Relaxed structures: Fe2CoPd9

Shear strain was applied to Fe2CoPd9 between [001] and [100]. The strain is the decrease of the right angle between them, in hundredths of a radian. Only the atoms relaxed in the strained cells.

Fe2CoPd9 (P4/mmm), +2.25% shear strain between [001] and [100], spin-polarized, relaxed in PBEsol (VASP):
{"group": "P2/m", "cell": {"a": 3.814, "b": 3.814, "c": 11.459, "beta": 91.29}, "sites": [["Co", "1a", 0, 0, 0], ["Fe", "2m", 0.0001, 0, 0.668], ["Pd", "1e", 0.5, 0.5, 0], ["Pd", "1f", 0, 0.5, 0.5], ["Pd", "1g", 0.5, 0, 0.5], ["Pd", "2m", 0.4999, 0, 0.834], ["Pd", "2n", 0, 0.5, 0.834], ["Pd", "2n", 0.4999, 0.5, 0.333]]}

Fe2CoPd9 (P4/mmm), +4.5% shear strain between [001] and [100], spin-polarized, relaxed in PBEsol (VASP):
{"group": "P2/m", "cell": {"a": 3.815, "b": 3.814, "c": 11.461, "beta": 92.58}, "sites": [["Co", "1a", 0, 0, 0], ["Fe", "2m", 0.0003, 0, 0.668], ["Pd", "1e", 0.5, 0.5, 0], ["Pd", "1f", 0, 0.5, 0.5], ["Pd", "1g", 0.5, 0, 0.5], ["Pd", "2m", 0.4998, 0, 0.8339], ["Pd", "2n", 0.0001, 0.5, 0.834], ["Pd", "2n", 0.4997, 0.5, 0.333]]}

Fe2CoPd9 (P4/mmm), +6.75% shear strain between [001] and [100], spin-polarized, relaxed in PBEsol (VASP):
{"group": "P2/m", "cell": {"a": 3.816, "b": 3.814, "c": 11.465, "beta": 93.87}, "sites": [["Co", "1a", 0, 0, 0], ["Fe", "2m", 0.0004, 0, 0.668], ["Pd", "1e", 0.5, 0.5, 0], ["Pd", "1f", 0, 0.5, 0.5], ["Pd", "1g", 0.5, 0, 0.5], ["Pd", "2m", 0.4997, 0, 0.8339], ["Pd", "2n", 0.0001, 0.5, 0.834], ["Pd", "2n", 0.4996, 0.5, 0.333]]}
